CaOsO2Se (P4/mmm)

CaOsO2Se was built from CaRuO2S (P4/mmm; itself made from CaRuO3 by substitution) by replacing Ru by Os, then replacing S by Se.

How was it computed?
Structure relaxed by PBE in the program Quantum ESPRESSO. Relaxed separately: the machine-learned potential SevenNet-0.

Computing times, on virtual CPUs of a shared server
Method | k-points | One run
PBE (Quantum ESPRESSO) | 9×9×7 | 70 s on 4 CPUs
SevenNet-0 | n/a | under 1 s on 1 CPU
One run is the wall time to compute the 5-atom cell from scratch, at fixed geometry with those k-points, plus any analysis of its bands, orbitals and charges, which differs between methods.

A machine-learned potential finds that this structure, once disturbed, distorts and gains at least 159 meV per atom. The density of states is a broadened average over interpolated bands, and can be 20% or more from the value at the Fermi level itself.

Where are the atoms?
The crystal is tetragonal (P4/mmm). Its primitive cell in POSCAR format:
CaOsO2Se
1.0
3.883 0 0
0 3.883 0
0 0 5.5579
O Se Ca Os
2 1 1 1
Direct
0 0.5 0.5
0.5 0 0.5
0.5 0.5 0
0 0 0
0.5 0.5 0.5

What does the calculation predict?
Formation energy (eV/atom): PBE gives −1.112, SevenNet-0 gives −1.229
Volume per atom (Å³): PBE gives 16.76, SevenNet-0 gives 16.14
Bulk modulus (GPa): SevenNet-0 gives 128
Density of states at E_F (states/eV per atom): PBE gives 0.42

It has no band gap in PBE, and the states at the Fermi level are mainly Os d and O p.

What is known of its stability?
At 0 K, SevenNet-0 finds it unstable, with imaginary vibration at the zone centre (down to 194i cm⁻¹).